Crystal record: Lu2SiGe (Pmn21)

This crystal was built from Ce2SiGe (Pmn21; itself made from LaSi by substitution) by replacing Ce by Lu.

We optimised the atoms and lattice with plane-wave LDA in VASP, keeping the symmetry. For comparison we relaxed it with the machine-learned potential SevenNet-l3i5.

Computing times, on virtual CPUs of a shared server
Method | k-points | One run
LDA (VASP) | 10×5×7 | 1.7 min on 4 CPUs
LAK (VASP) | 10×5×7 | 4.7 min on 4 CPUs
SevenNet-l3i5 | n/a | under 1 s on 1 CPU
One run is the wall time to compute the 8-atom cell from scratch, at fixed geometry with those k-points, plus any analysis of its bands, orbitals and charges, which differs between methods.

The density of states is a broadened average over interpolated bands, and can be 20% or more from the value at the Fermi level itself.

The crystal is orthorhombic, Pmn21 (No. 31), with a = 3.740 Å, b = 7.580 Å, c = 5.492 Å. Its sites are Si 2a (0, 0.709, 0.641); Ge 2a (0, 0.208, 0.860); Lu 2a (0, 0.072, 0.382), 2a (0, 0.569, 0.117).

At 0 K, SevenNet-l3i5 finds no imaginary vibration in a supercell of 32 atoms.

Formation energy (eV/atom): LDA gives −0.890, SevenNet-l3i5 gives −0.789
Volume per atom (Å³): LDA gives 19.46, SevenNet-l3i5 gives 20.93
Bulk modulus (GPa): SevenNet-l3i5 gives 94
Density of states at E_F (states/eV per atom): LDA gives 0.40

It has no band gap in LDA, and the states at the Fermi level are mainly Lu d.